Orthorhombic La2Pt from first principles

La2Pt was derived from Y2Pt (Pnma) by replacing Y by La.

r2SCAN: meta-GGA DFT (VASP), gave the structure
PBEsol: plane-wave DFT (VASP), relaxed for itself
PET-MAD-S 1.6: machine-learned potential, relaxed for itself

Computing times, on virtual CPUs of a shared Intel Xeon server
Method | k-points | One run
r2SCAN (VASP) | 4×6×4 | 4.9 min on 16 CPUs
PBEsol (VASP) | 4×6×4 | 2.9 min on 16 CPUs
TPSS (VASP) | 4×6×4 | 52 min on 4 CPUs
PET-MAD-S 1.6 | n/a | under 1 s on 1 CPU
One run is the wall time to compute the 12-atom cell from scratch, at fixed geometry with those k-points, plus any analysis of its bands, orbitals and charges, which differs between methods.

The density of states is a broadened average over interpolated bands, and can be 20% or more from the value at the Fermi level itself.

The crystal is orthorhombic (Pnma). Its primitive cell in fractional coordinates:
a, b, c = 7.388, 5.107, 9.19 Å; α, β, γ = 90°, 90°, 90°
La 0.4978 0.25 0.6644
La 0.5022 0.75 0.3356
La 0.0022 0.75 0.1644
La 0.9978 0.25 0.8356
La 0.644 0.25 0.0968
La 0.356 0.75 0.9032
La 0.856 0.75 0.5968
La 0.144 0.25 0.4032
Pt 0.7412 0.25 0.4221
Pt 0.2588 0.75 0.5779
Pt 0.7588 0.75 0.9221
Pt 0.2412 0.25 0.0779

Property | Method and value
Formation energy (eV/atom) | r2SCAN gives −0.922, PBEsol gives −0.777, PET-MAD-S 1.6 gives −0.904
Volume per atom (Å³) | r2SCAN gives 28.89, PBEsol gives 27.45, PET-MAD-S 1.6 gives 28.29
Bulk modulus (GPa) | PET-MAD-S 1.6 gives 53
Density of states within 0.4 eV of E_F (states/eV per atom) | r2SCAN gives 0.95, PBEsol gives 0.99

It has no band gap in r2SCAN.

At 0 K, PET-MAD-S 1.6 finds no imaginary vibration in a supercell of 48 atoms.